Relaxed structures: Al3PAsSb

One point defect at a time was put into Al3PAsSb: Al vacancy (site 1 of 6); Al vacancy (site 2 of 6); P vacancy (site 1 of 2). The perfect cell has 48 atoms. Its lattice was held, and the atoms relaxed.

A neutral Al vacancy (site 1 of 6) in Al3PAsSb (P1), 48-atom cell, relaxed in r2SCAN:
47
Lattice="-2.3607 8.1674 6.6862 2.3591 8.1645 -6.6832 -8.2545 2.0411 -6.6824" pbc="T T T"
As -5.906 10.152 -10.909
Al -6.899 8.074 -9.906
Al -3.689 10.171 -9.901
Al -6.909 12.195 -9.893
P -7.018 12.203 -7.568
P -7.069 4.098 -7.498
P -3.614 6.134 -7.527
P -7.07 8.162 -7.501
P -3.558 10.185 -7.541
As 0.036 8.136 -7.427
Al -4.776 12.219 -6.905
Al -4.75 8.169 -6.847
Al -1.24 10.179 -6.829
Al -8.101 10.263 -6.753
Al -8.155 6.129 -6.683
As -8.313 14.283 -4.324
Sb -4.737 4.072 -4.201
As -8.277 6.128 -4.175
Sb -1.117 6.129 -4.209
Sb -4.73 8.184 -4.2
Sb -1.126 10.231 -4.192
As -8.25 10.274 -4.225
Sb -4.754 12.295 -4.233
Sb -4.763 16.281 -4.23
Al -2.341 4.064 -3.162
Al -6.043 6.123 -3.216
Al -9.269 8.225 -3.228
Al -6.041 10.232 -3.203
Al -9.267 12.327 -3.218
Al -6.181 14.283 -3.197
Al -2.344 8.168 -3.14
Al -2.376 12.251 -3.064
P -5.955 6.125 -0.86
P -9.383 8.238 -0.905
P -5.948 10.22 -0.848
As -2.334 4.087 -0.745
As -2.328 8.189 -0.731
As -2.307 12.263 -0.69
Al -3.63 6.141 -0.155
Al -7.15 8.18 -0.216
Al -3.617 10.275 -0.171
Al -7.109 12.251 -0.164
Al -3.638 14.236 -0.173
Al -10.468 10.167 -0.068
Sb -3.49 6.106 2.481
Sb -3.479 10.187 2.481
Al -4.738 8.144 3.531

A neutral Al vacancy (site 1 of 6) in Al3PAsSb (P1), 48-atom cell, relaxed in PBEsol:
47
Lattice="-2.3467 8.1525 6.6677 2.3475 8.1501 -6.6644 -8.2349 2.0361 -6.6728" pbc="T T T"
As -5.903 10.136 -10.896
Al -6.868 8.041 -9.904
Al -3.69 10.152 -9.876
Al -6.899 12.165 -9.851
P -7.054 4.09 -7.502
P -3.595 6.117 -7.517
P -7.052 8.14 -7.502
P -3.56 10.169 -7.517
P -7.046 12.237 -7.524
P -7.055 16.284 -7.527
As 0.041 8.113 -7.384
Al -4.789 12.195 -6.895
Al -4.736 8.147 -6.843
Al -8.069 10.243 -6.756
Al -1.248 10.157 -6.811
Al -8.128 6.115 -6.673
As -8.279 14.263 -4.421
Sb -4.724 4.059 -4.202
As -8.274 6.115 -4.169
Sb -1.105 6.118 -4.219
Sb -4.724 8.167 -4.197
As -8.251 10.246 -4.231
Sb -1.133 10.233 -4.172
Sb -4.729 12.281 -4.228
Sb -4.746 16.245 -4.232
Al -2.331 4.069 -3.155
Al -6.037 6.112 -3.203
Al -9.245 8.217 -3.187
Al -6.039 10.229 -3.209
Al -9.223 12.335 -3.238
Al -6.191 14.257 -3.203
Al -2.338 8.155 -3.13
Al -2.405 12.234 -2.993
P -5.927 10.201 -0.853
P -5.953 6.114 -0.85
As -2.327 4.078 -0.733
As -2.322 8.177 -0.713
As -2.151 12.234 -0.613
Al -3.634 6.132 -0.153
Al -7.148 8.18 -0.236
Al -3.596 10.299 -0.212
Al -7.083 12.231 -0.185
Al -3.602 14.167 -0.211
Al -10.405 10.132 -0.093
Sb -3.46 10.165 2.448
Sb -3.477 6.074 2.486
Al -4.718 8.137 3.53

A neutral Al vacancy (site 2 of 6) in Al3PAsSb (P1), 48-atom cell, relaxed in r2SCAN:
47
Lattice="-2.3607 8.1674 6.6862 2.3591 8.1645 -6.6832 -8.2545 2.0411 -6.6824" pbc="T T T"
As -6.127 10.285 -10.909
Al -6.955 8.164 -9.948
Al -3.873 10.317 -9.871
P -7.092 4.092 -7.518
P -3.589 6.113 -7.535
As -0.006 8.142 -7.499
P -7.047 8.208 -7.531
P -3.582 10.23 -7.501
P -7.094 12.25 -7.501
P -7.088 16.308 -7.549
Al -4.732 8.181 -6.843
Al -1.2 10.197 -6.761
Al -4.821 12.253 -6.836
Al -8.17 6.188 -6.685
Al -8.132 10.283 -6.666
Al -8.125 14.216 -6.657
Sb -4.822 4.096 -4.208
As -8.378 6.103 -4.219
Sb -1.146 6.072 -4.211
Sb -4.664 8.181 -4.189
Sb -4.57 12.2 -4.182
Sb -4.904 16.405 -4.21
Sb -0.497 10.125 -4.117
As -8.242 10.226 -4.147
As -8.231 14.273 -4.139
Al -9.313 8.167 -3.291
Al -2.427 4.054 -3.195
Al -6.147 6.144 -3.245
Al -2.2 8.237 -3.205
Al -6.001 10.217 -3.222
Al -2.108 12.113 -3.176
Al -9.334 12.249 -3.237
Al -5.976 14.235 -3.216
P -5.991 6.131 -0.871
P -5.953 10.209 -0.852
As -2.348 4.094 -0.783
As -2.314 8.163 -0.778
As -2.297 12.223 -0.761
Al -3.647 6.134 -0.185
Al -7.139 8.172 -0.18
Al -3.611 10.195 -0.16
Al -7.127 12.246 -0.167
Al -3.615 14.259 -0.16
Al -10.559 10.179 -0.036
Sb -3.525 6.144 2.454
Sb -3.517 10.192 2.472
Al -4.829 8.175 3.459

A neutral Al vacancy (site 2 of 6) in Al3PAsSb (P1), 48-atom cell, relaxed in PBEsol:
47
Lattice="-2.3467 8.1525 6.6677 2.3475 8.1501 -6.6644 -8.2349 2.0361 -6.6728" pbc="T T T"
As -6.123 10.304 -10.868
Al -6.924 8.156 -9.935
Al -3.867 10.3 -9.83
P -7.085 12.223 -7.567
P -7.083 4.082 -7.505
P -3.588 6.102 -7.512
As -0.01 8.133 -7.46
P -7.034 8.192 -7.52
P -3.569 10.212 -7.464
P -7.079 16.272 -7.541
Al -4.725 8.167 -6.829
Al -4.825 12.225 -6.832
Al -8.149 6.174 -6.675
Al -1.201 10.182 -6.701
Al -8.108 10.267 -6.671
Al -8.098 14.179 -6.66
Sb -4.811 4.091 -4.202
As -8.395 6.038 -4.206
Sb -1.14 6.079 -4.198
Sb -4.648 8.158 -4.178
As -8.223 10.198 -4.157
Sb -4.55 12.171 -4.184
Sb -4.903 16.381 -4.205
Sb -0.382 10.134 -4.077
As -8.203 14.239 -4.146
Al -9.294 8.139 -3.297
Al -2.42 4.054 -3.183
Al -6.147 6.132 -3.241
Al -2.173 8.274 -3.214
Al -5.987 10.196 -3.22
Al -2.093 12.057 -3.176
Al -9.309 12.22 -3.237
Al -5.951 14.199 -3.209
P -5.983 6.114 -0.87
P -5.942 10.189 -0.853
As -2.342 4.085 -0.77
As -2.305 8.15 -0.783
As -2.289 12.201 -0.759
Al -3.643 6.125 -0.199
Al -7.122 8.154 -0.19
Al -3.605 10.175 -0.171
Al -7.109 12.223 -0.177
Al -3.607 14.234 -0.163
Al -10.517 10.156 -0.031
Sb -3.527 6.128 2.44
Sb -3.508 10.172 2.458
Al -4.824 8.16 3.459

A neutral P vacancy (site 1 of 2) in Al3PAsSb (P1), 48-atom cell, spin-polarized, relaxed in r2SCAN:
47
Lattice="-2.3607 8.1674 6.6862 2.3591 8.1645 -6.6832 -8.2545 2.0411 -6.6824" pbc="T T T"
As -5.857 10.213 -10.816
Al -6.978 8.196 -9.949
Al -3.596 10.163 -9.914
Al -6.582 12.28 -9.573
P -3.611 6.134 -7.612
P -7.058 4.09 -7.516
P -7.055 8.14 -7.505
P -3.503 10.196 -7.539
P -7.071 16.365 -7.491
As 0.029 8.168 -7.422
Al -4.876 12.242 -7.277
Al -4.687 8.194 -6.858
Al -8.184 6.092 -6.661
Al -1.188 10.2 -6.671
Sb -4.841 12.245 -4.5
Sb -4.755 4.085 -4.211
Sb -1.147 6.113 -4.204
Sb -4.648 8.222 -4.228
As -8.287 14.32 -4.166
Sb -4.711 16.312 -4.236
As -8.197 6.157 -4.148
As -8.29 10.193 -4.078
Sb -0.86 10.249 -3.985
Al -5.936 6.197 -3.276
Al -5.977 10.24 -3.301
Al -2.45 12.193 -3.312
Al -9.362 12.293 -3.252
Al -6.005 14.262 -3.317
Al -2.371 4.086 -3.175
Al -9.362 8.119 -3.21
Al -2.248 8.219 -3.214
P -5.944 6.154 -0.915
P -5.955 10.232 -0.916
As -2.446 12.286 -0.857
As -2.416 8.161 -0.782
As -2.34 4.084 -0.744
Al -7.081 8.178 -0.187
Al -7.084 12.268 -0.166
Al -3.667 6.1 -0.117
Al -3.654 10.253 -0.126
Al -3.665 14.311 -0.148
Al -10.534 10.223 0.029
Al -0.043 12.343 -0.013
Al -0.227 7.713 0.215
Sb -3.526 6.102 2.504
Sb -3.523 10.212 2.494
Al -4.706 8.16 3.517

A neutral P vacancy (site 1 of 2) in Al3PAsSb (P1), 48-atom cell, spin-polarized, relaxed in PBEsol:
47
Lattice="-2.3467 8.1525 6.6677 2.3475 8.1501 -6.6644 -8.2349 2.0361 -6.6728" pbc="T T T"
As -5.857 10.183 -10.782
Al -6.972 8.173 -9.902
Al -3.595 10.144 -9.885
Al -6.574 12.239 -9.537
P -3.608 6.105 -7.598
P -7.049 4.069 -7.495
P -7.042 8.144 -7.484
P -3.501 10.169 -7.515
P -7.056 16.299 -7.478
As 0.021 8.152 -7.392
Al -4.866 12.203 -7.263
Al -4.691 8.166 -6.864
Al -8.156 6.101 -6.654
Al -1.192 10.19 -6.651
Sb -4.828 12.203 -4.51
Sb -4.75 4.074 -4.209
Sb -1.151 6.1 -4.191
Sb -4.635 8.204 -4.236
Sb -4.694 16.283 -4.231
As -8.18 6.124 -4.143
As -8.275 10.157 -4.094
As -8.261 14.263 -4.127
Sb -0.839 10.226 -3.98
Al -5.921 6.186 -3.27
Al -5.979 10.21 -3.3
Al -2.44 12.162 -3.336
Al -5.959 14.223 -3.315
Al -2.373 4.074 -3.164
Al -9.336 8.093 -3.23
Al -2.25 8.213 -3.201
Al -9.337 12.22 -3.237
P -5.919 6.125 -0.912
P -5.946 10.197 -0.919
As -2.457 12.242 -0.873
As -2.383 8.148 -0.775
As -2.326 4.078 -0.735
Al -7.048 8.14 -0.194
Al -7.065 12.226 -0.176
Al -3.635 6.102 -0.127
Al -3.653 10.193 -0.137
Al -3.661 14.286 -0.144
Al -10.504 10.196 0.029
Al -0.073 7.975 0.106
Al -0.145 12.424 0.072
Sb -3.514 6.095 2.488
Sb -3.507 10.196 2.478
Al -4.683 8.148 3.51
